Relaxed structures: CdZn2O3

In CdZn2O3, every O atom was replaced by S, Se or Te. Each began in the structure of CdZn2O3, and the atoms and the lattice relaxed within its symmetry.

CdZn2O3 (P3m1), relaxed in PBE (GPAW):
{"group": "P3m1", "cell": {"a": 3.357, "c": 8.414}, "sites": [["Cd", "1b", "1/3", "2/3", 0.3399], ["O", "1a", 0, 0, 0.2234], ["O", "1b", "1/3", "2/3", 0.6035], ["O", "1c", "2/3", "1/3", 0.9148], ["Zn", "1a", 0, 0, 0.9898], ["Zn", "1c", "2/3", "1/3", 0.6786]]}
